Relaxed structures: CrMo2CN2

Films of CrMo2CN2 with (11-20) faces were cut to different thicknesses. Each has the bulk's composition, and bare surfaces. Indices refer to the conventional cell of the ordered crystal (P-6m2). The in-plane lattice was held at the bulk's, and all atoms relaxed.

The (11-20) surface of CrMo2CN2 (P-6m2), 4.2 Å film, relaxed in r2SCAN:
18
Lattice="8.1847 0 0 0 4.9128 0 0 0 15.8173" pbc="T T F"
Mo 2.664 2.546 6.582
Mo 5.521 2.546 6.582
N 1.294 4.012 6.614
C 4.092 4.023 6.553
N 6.89 4.012 6.614
Cr 0 2.636 6.794
N 1.29 1.564 7.909
C 4.092 1.629 7.909
N 6.895 1.564 7.909
Cr 0 4.853 7.909
Mo 2.719 4.897 7.909
Mo 5.466 4.897 7.909
Cr 0 2.636 9.023
Mo 2.664 2.546 9.235
Mo 5.521 2.546 9.235
N 1.294 4.012 9.203
N 6.89 4.012 9.203
C 4.092 4.023 9.264

The (11-20) surface of CrMo2CN2 (P-6m2), 4.2 Å film, relaxed in PBEsol:
18
Lattice="8.1541 0 0 0 4.8789 0 0 0 15.8173" pbc="T T F"
Mo 2.651 2.528 6.589
Mo 5.503 2.528 6.589
N 1.283 3.983 6.624
C 4.077 3.997 6.562
N 6.871 3.983 6.624
Cr 0 2.605 6.793
N 1.287 1.559 7.909
C 4.077 1.624 7.909
N 6.867 1.559 7.909
Cr 0 4.824 7.909
Mo 2.702 4.867 7.909
Mo 5.452 4.867 7.909
Cr 0 2.605 9.024
Mo 2.651 2.528 9.228
Mo 5.503 2.528 9.228
N 1.283 3.983 9.193
N 6.871 3.983 9.193
C 4.077 3.997 9.255

The (11-20) surface of CrMo2CN2 (P-6m2), 4.2 Å film, relaxed in r2SCAN+rVV10:
18
Lattice="8.1795 0 0 0 4.9021 0 0 0 15.8173" pbc="T T F"
Mo 2.662 2.537 6.58
Mo 5.518 2.537 6.58
N 1.293 4.003 6.615
C 4.09 4.014 6.553
N 6.887 4.003 6.615
Cr 0 2.628 6.789
N 1.286 1.565 7.909
C 4.09 1.626 7.909
N 6.893 1.565 7.909
Cr 0 4.847 7.909
Mo 2.716 4.889 7.909
Mo 5.464 4.889 7.909
Cr 0 2.628 9.029
Mo 2.662 2.537 9.237
Mo 5.518 2.537 9.237
N 1.293 4.003 9.202
N 6.887 4.003 9.202
C 4.09 4.014 9.264

The (11-20) surface of CrMo2CN2 (P-6m2), 5.6 Å film, relaxed in r2SCAN:
24
Lattice="8.1847 0 0 0 4.9128 0 0 0 17.226" pbc="T T F"
C 4.092 4.025 6.537
Mo 2.686 2.559 6.572
Mo 5.499 2.559 6.572
N 1.268 3.983 6.616
N 6.916 3.983 6.616
Cr 0 2.618 6.806
Mo 2.693 0 7.872
Mo 5.492 0 7.872
N 1.273 1.608 7.906
C 4.092 1.645 7.882
N 6.912 1.608 7.906
Cr 0 4.888 7.886
Cr 0 2.432 9.34
N 1.273 4.064 9.32
C 4.092 4.101 9.344
N 6.912 4.064 9.32
Mo 2.693 2.457 9.354
Mo 5.492 2.457 9.354
Cr 0 0.161 10.42
N 1.268 1.527 10.609
N 6.916 1.527 10.609
Mo 2.686 0.103 10.654
Mo 5.499 0.103 10.654
C 4.092 1.568 10.689

The (11-20) surface of CrMo2CN2 (P-6m2), 5.6 Å film, relaxed in PBEsol:
24
Lattice="8.1541 0 0 0 4.8789 0 0 0 17.226" pbc="T T F"
Mo 2.674 2.536 6.584
Mo 5.48 2.536 6.584
N 1.263 3.957 6.629
C 4.077 3.996 6.551
N 6.891 3.957 6.629
Cr 0 2.593 6.82
Mo 2.679 0.002 7.875
Mo 5.475 0.002 7.875
N 1.272 1.599 7.917
C 4.077 1.639 7.895
N 6.882 1.599 7.917
Cr 0 4.857 7.887
Cr 0 2.417 9.339
N 1.272 4.038 9.309
N 6.882 4.038 9.309
C 4.077 4.079 9.331
Mo 2.679 2.442 9.351
Mo 5.475 2.442 9.351
Cr 0 0.153 10.406
Mo 2.674 0.096 10.642
Mo 5.48 0.096 10.642
N 1.263 1.518 10.597
N 6.891 1.518 10.597
C 4.077 1.557 10.675

The (11-20) surface of CrMo2CN2 (P-6m2), 5.6 Å film, relaxed in r2SCAN+rVV10:
24
Lattice="8.1795 0 0 0 4.9021 0 0 0 17.226" pbc="T T F"
C 4.09 4.018 6.535
Mo 2.683 2.551 6.571
Mo 5.496 2.551 6.571
N 1.267 3.976 6.618
N 6.913 3.976 6.618
Cr 0 2.609 6.806
Mo 2.691 0.001 7.873
Mo 5.489 0.001 7.873
N 1.272 1.605 7.909
C 4.09 1.642 7.884
N 6.908 1.605 7.909
Cr 0 4.877 7.888
Cr 0 2.426 9.338
N 1.272 4.056 9.317
C 4.09 4.093 9.342
N 6.908 4.056 9.317
Mo 2.691 2.452 9.353
Mo 5.489 2.452 9.353
Cr 0 0.158 10.42
N 1.267 1.525 10.608
N 6.913 1.525 10.608
Mo 2.683 0.1 10.654
Mo 5.496 0.1 10.654
C 4.09 1.567 10.691

The (11-20) surface of CrMo2CN2 (P-6m2), 7.0 Å film, relaxed in r2SCAN:
30
Lattice="8.1847 0 0 0 4.9128 0 0 0 18.6346" pbc="T T F"
Mo 2.678 2.557 6.538
Mo 5.507 2.557 6.538
C 4.092 4.009 6.535
N 1.271 3.993 6.633
N 6.913 3.993 6.633
Cr 0 2.627 6.803
Mo 2.695 0.011 7.872
Mo 5.49 0.011 7.872
N 1.266 1.613 7.918
C 4.092 1.647 7.861
N 6.918 1.613 7.918
Cr 0 4.904 7.92
Cr 0 2.364 9.317
Mo 2.69 2.447 9.317
Mo 5.495 2.447 9.317
N 1.281 4.083 9.317
C 4.092 4.111 9.317
N 6.904 4.083 9.317
N 1.266 1.613 10.716
N 6.918 1.613 10.716
Cr 0 4.904 10.714
Mo 2.695 0.011 10.763
Mo 5.49 0.011 10.763
C 4.092 1.647 10.773
Cr 0 2.627 11.831
N 1.271 3.993 12.002
N 6.913 3.993 12.002
Mo 2.678 2.557 12.096
Mo 5.507 2.557 12.096
C 4.092 4.009 12.099

The (11-20) surface of CrMo2CN2 (P-6m2), 7.0 Å film, relaxed in PBEsol:
30
Lattice="8.1541 0 0 0 4.8789 0 0 0 18.6346" pbc="T T F"
Mo 2.665 2.534 6.558
Mo 5.489 2.534 6.558
N 1.265 3.968 6.65
C 4.077 3.98 6.558
N 6.889 3.968 6.65
Cr 0 2.604 6.824
Mo 2.68 0.01 7.88
Mo 5.474 0.01 7.88
N 1.267 1.601 7.93
C 4.077 1.638 7.874
N 6.887 1.601 7.93
Cr 0 4.87 7.93
Cr 0 2.351 9.317
Mo 2.678 2.436 9.317
Mo 5.476 2.436 9.317
N 1.275 4.06 9.317
C 4.077 4.087 9.317
N 6.879 4.06 9.317
N 1.267 1.601 10.704
N 6.887 1.601 10.704
Cr 0 4.87 10.704
Mo 2.68 0.01 10.754
Mo 5.474 0.01 10.754
C 4.077 1.638 10.761
Cr 0 2.604 11.811
N 1.265 3.968 11.985
N 6.889 3.968 11.985
Mo 2.665 2.534 12.076
Mo 5.489 2.534 12.076
C 4.077 3.98 12.076

The (11-20) surface of CrMo2CN2 (P-6m2), 7.0 Å film, relaxed in r2SCAN+rVV10:
30
Lattice="8.1795 0 0 0 4.9021 0 0 0 18.6346" pbc="T T F"
Mo 2.675 2.549 6.539
Mo 5.504 2.549 6.539
C 4.09 4.002 6.535
N 1.27 3.986 6.635
N 6.91 3.986 6.635
Cr 0 2.618 6.804
Mo 2.693 0.011 7.874
Mo 5.487 0.011 7.874
N 1.265 1.61 7.921
C 4.09 1.644 7.864
N 6.914 1.61 7.921
Cr 0 4.893 7.924
Cr 0 2.362 9.317
Mo 2.688 2.442 9.317
Mo 5.492 2.442 9.317
N 1.279 4.074 9.317
C 4.09 4.102 9.317
N 6.901 4.074 9.317
N 1.265 1.61 10.713
N 6.914 1.61 10.713
Cr 0 4.893 10.71
Mo 2.693 0.011 10.76
Mo 5.487 0.011 10.76
C 4.09 1.644 10.771
Cr 0 2.618 11.83
N 1.27 3.986 11.999
N 6.91 3.986 11.999
Mo 2.675 2.549 12.095
Mo 5.504 2.549 12.095
C 4.09 4.002 12.099

The (11-20) surface of CrMo2CN2 (P-6m2), 8.5 Å film, relaxed in r2SCAN:
36
Lattice="8.1847 0 0 0 4.9128 0 0 0 20.0433" pbc="T T F"
Mo 2.668 2.555 6.546
Mo 5.516 2.555 6.546
C 4.092 4.003 6.513
N 1.265 3.989 6.633
N 6.919 3.989 6.633
Cr 0 2.623 6.83
Mo 2.696 0.012 7.843
Mo 5.489 0.012 7.843
N 1.269 1.607 7.931
C 4.092 1.642 7.855
N 6.915 1.607 7.931
Cr 0 4.909 7.928
Mo 2.689 2.458 9.322
Mo 5.495 2.458 9.322
N 1.279 4.09 9.328
C 4.092 4.113 9.298
N 6.905 4.09 9.328
Cr 0 2.415 9.353
Mo 2.689 0.002 10.721
Mo 5.495 0.002 10.721
N 1.279 1.634 10.715
N 6.905 1.634 10.715
C 4.092 1.656 10.745
Cr 0 4.871 10.691
Cr 0 2.453 12.115
N 1.269 4.063 12.112
N 6.915 4.063 12.112
Mo 2.696 2.469 12.2
Mo 5.489 2.469 12.2
C 4.092 4.098 12.188
Cr 0 0.167 13.213
N 1.265 1.532 13.411
N 6.919 1.532 13.411
Mo 2.668 0.099 13.497
Mo 5.516 0.099 13.497
C 4.092 1.546 13.53

The (11-20) surface of CrMo2CN2 (P-6m2), 8.5 Å film, relaxed in PBEsol:
36
Lattice="8.1541 0 0 0 4.8789 0 0 0 20.0433" pbc="T T F"
C 4.077 3.975 6.541
Mo 2.658 2.53 6.571
Mo 5.496 2.53 6.571
N 1.259 3.96 6.652
N 6.895 3.96 6.652
Cr 0 2.6 6.854
Mo 2.681 0.009 7.856
Mo 5.473 0.009 7.856
N 1.27 1.595 7.948
C 4.077 1.632 7.876
N 6.884 1.595 7.948
Cr 0 4.876 7.941
Mo 2.677 2.446 9.326
Mo 5.477 2.446 9.326
N 1.275 4.069 9.33
C 4.077 4.088 9.3
N 6.88 4.069 9.33
Cr 0 2.402 9.357
Mo 2.677 0.006 10.717
Mo 5.477 0.006 10.717
N 1.275 1.629 10.713
C 4.077 1.648 10.743
N 6.88 1.629 10.713
Cr 0 4.842 10.687
Cr 0 2.437 12.102
N 1.27 4.034 12.096
N 6.884 4.034 12.096
Mo 2.681 2.448 12.187
Mo 5.473 2.448 12.187
C 4.077 4.071 12.167
Cr 0 0.16 13.189
N 1.259 1.521 13.392
N 6.895 1.521 13.392
Mo 2.658 0.091 13.473
Mo 5.496 0.091 13.473
C 4.077 1.535 13.503

The (11-20) surface of CrMo2CN2 (P-6m2), 8.5 Å film, relaxed in r2SCAN+rVV10:
36
Lattice="8.1795 0 0 0 4.9021 0 0 0 20.0433" pbc="T T F"
Mo 2.666 2.547 6.549
Mo 5.513 2.547 6.549
C 4.09 3.996 6.515
N 1.264 3.981 6.636
N 6.916 3.981 6.636
Cr 0 2.615 6.833
Mo 2.693 0.012 7.847
Mo 5.486 0.012 7.847
N 1.268 1.604 7.936
C 4.09 1.639 7.859
N 6.911 1.604 7.936
Cr 0 4.899 7.933
Mo 2.687 2.453 9.323
Mo 5.492 2.453 9.323
N 1.278 4.082 9.329
C 4.09 4.104 9.299
N 6.902 4.082 9.329
Cr 0 2.41 9.354
Mo 2.687 0.002 10.72
Mo 5.492 0.002 10.72
N 1.278 1.631 10.714
N 6.902 1.631 10.714
C 4.09 1.653 10.744
Cr 0 4.861 10.69
Cr 0 2.448 12.111
N 1.268 4.055 12.108
N 6.911 4.055 12.108
Mo 2.693 2.463 12.197
Mo 5.486 2.463 12.197
C 4.09 4.09 12.184
Cr 0 0.164 13.21
N 1.264 1.53 13.407
N 6.916 1.53 13.407
Mo 2.666 0.096 13.495
Mo 5.513 0.096 13.495
C 4.09 1.545 13.529
